Relaxed structures: SnS2

In SnS2, every Sn atom was replaced by Zr, Pt or Pb. Each began in the structure of SnS2, and the atoms and the lattice relaxed within its symmetry.

SnS2 (P63mc), relaxed in rev-vdW-DF2 (Quantum ESPRESSO):
{"group": "P6_3mc", "cell": {"a": 3.697, "c": 11.779}, "sites": [["S", "2a", 0, 0, 0.1264], ["S", "2b", "1/3", "2/3", 0.3737], ["Sn", "2b", "1/3", "2/3", 0.9999]]}

SnS2 (P63mc), relaxed in sX-LDA (VASP):
{"group": "P6_3mc", "cell": {"a": 3.636, "c": 11.718}, "sites": [["S", "2a", 0, 0, 0.1235], ["S", "2b", "1/3", "2/3", 0.3765], ["Sn", "2b", "1/3", "2/3", 0]]}

PtS2 (P63mc), relaxed in sX-LDA (VASP):
{"group": "P6_3mc", "cell": {"a": 3.493, "c": 10.502}, "sites": [["Pt", "2b", "1/3", "2/3", 0.9999], ["S", "2a", 0, 0, 0.1155], ["S", "2b", "1/3", "2/3", 0.3847]]}

PtS2 (P63mc), relaxed in HSE06+D3(BJ) (VASP):
{"group": "P6_3mc", "cell": {"a": 3.503, "c": 10.131}, "sites": [["Pt", "2b", "1/3", "2/3", 0.9998], ["S", "2a", 0, 0, 0.1203], ["S", "2b", "1/3", "2/3", 0.3799]]}

PtS2 (P63mc), relaxed in LDA (SIESTA):
{"group": "P6_3mc", "cell": {"a": 3.533, "c": 9.882}, "sites": [["Pt", "2b", "1/3", "2/3", 0.9998], ["S", "2a", 0, 0, 0.1242], ["S", "2b", "1/3", "2/3", 0.376]]}

PbS2 (P63mc), relaxed in rev-vdW-DF2 (Quantum ESPRESSO) (doubtful: it relaxed to a cell whose proportions differ from the given one's by over 8%):
{"group": "P6_3mc", "cell": {"a": 3.905, "c": 10.78}, "sites": [["Pb", "2b", "1/3", "2/3", 0.9989], ["S", "2a", 0, 0, 0.1466], ["S", "2b", "1/3", "2/3", 0.3545]]}

PbS2 (P63mc), relaxed in HSE06+D3(BJ) (VASP):
{"group": "P6_3mc", "cell": {"a": 3.764, "c": 11.109}, "sites": [["Pb", "2b", "1/3", "2/3", 0.9997], ["S", "2a", 0, 0, 0.1357], ["S", "2b", "1/3", "2/3", 0.3646]]}

PbS2 (P63mc), relaxed in LDA (SIESTA) (doubtful: it relaxed to a cell whose proportions differ from the given one's by over 8%):
{"group": "P6_3mc", "cell": {"a": 3.878, "c": 10.299}, "sites": [["Pb", "2b", "1/3", "2/3", 0.9982], ["S", "2a", 0, 0, 0.1545], ["S", "2b", "1/3", "2/3", 0.3474]]}

PtS2 (P63mc), held on the lattice of SnS2, relaxed in r2SCAN+D3(BJ) (VASP):
{"group": "P6_3mc", "cell": {"a": 3.658, "c": 11.901}, "sites": [["Pt", "2b", "1/3", "2/3", 0], ["S", "2a", 0, 0, 0.0991], ["S", "2b", "1/3", "2/3", 0.4009]]}

PtS2 (P63mc), held on the lattice of SnS2, relaxed in rev-vdW-DF2 (Quantum ESPRESSO):
{"group": "P6_3mc", "cell": {"a": 3.697, "c": 11.786}, "sites": [["Pt", "2b", "1/3", "2/3", 0], ["S", "2a", 0, 0, 0.0997], ["S", "2b", "1/3", "2/3", 0.4003]]}

PtS2 (P63mc), held on the lattice of SnS2, relaxed in HSE06+D3(BJ) (VASP):
{"group": "P6_3mc", "cell": {"a": 3.621, "c": 11.478}, "sites": [["Pt", "2b", "1/3", "2/3", 0], ["S", "2a", 0, 0, 0.1022], ["S", "2b", "1/3", "2/3", 0.3979]]}

PtS2 (P63mc), held on the lattice of SnS2, relaxed in LDA (SIESTA):
{"group": "P6_3mc", "cell": {"a": 3.667, "c": 11.269}, "sites": [["Pt", "2b", "1/3", "2/3", 0], ["S", "2a", 0, 0, 0.1032], ["S", "2b", "1/3", "2/3", 0.3968]]}
